Monoclinic HfTa3Rh4 from first principles

This crystal was derived from TaRh (P21/m) by replacing 25% of the Ta by Hf in an ordered pattern.

Method
PBEsol: plane-wave DFT, gave the structure

Computing times, on virtual CPUs of a shared AMD EPYC server
Method | k-points | One run
PBEsol | 8×8×7 | 2 min on 1 CPU
One run is the wall time to compute the 8-atom cell from scratch, at fixed geometry with those k-points, plus any analysis of its bands, orbitals and charges, which differs between methods.

The density of states is a broadened average over interpolated bands, and can be 20% or more from the value at the Fermi level itself.

Structure
The crystal is monoclinic (Cm). Its primitive cell in POSCAR format:
HfTa3Rh4
1.0
-2.869 4.5482 0.039
-2.869 -4.5482 0.039
2.2949 0 4.8446
Rh Hf Ta
4 1 3
Direct
0.3045 0.0545 0.8226
0.7962 0.5462 0.8091
0.1969 0.448 0.1844
0.698 0.9469 0.1844
0.2335 0.9835 0.3013
0.7315 0.4815 0.2981
0.2665 0.5229 0.7
0.7729 0.0165 0.7

Properties
Property | PBEsol
Formation energy (eV/atom) | −0.524
Volume per atom (Å³) | 15.91
Bulk modulus (GPa) | 223
Density of states within 0.4 eV of E_F (states/eV per atom) | 0.76
Shear modulus (GPa) | 65
Debye temperature from elasticity (K) | 280

It has no band gap in PBEsol, and the states at the Fermi level are mainly Ta d and Rh d. r2SCAN in a DFT program has no result, as its relaxation didn't settle in 14 steps. The machine-learned potential PET-OMat-S has no result, as it relaxes the crystal to another structure.

Stability
At 0 K, PBEsol finds no imaginary vibration at the zone centre. Its PBEsol energy of mixing from TaRh and HfRh in the P21/m structure is +36 meV/atom.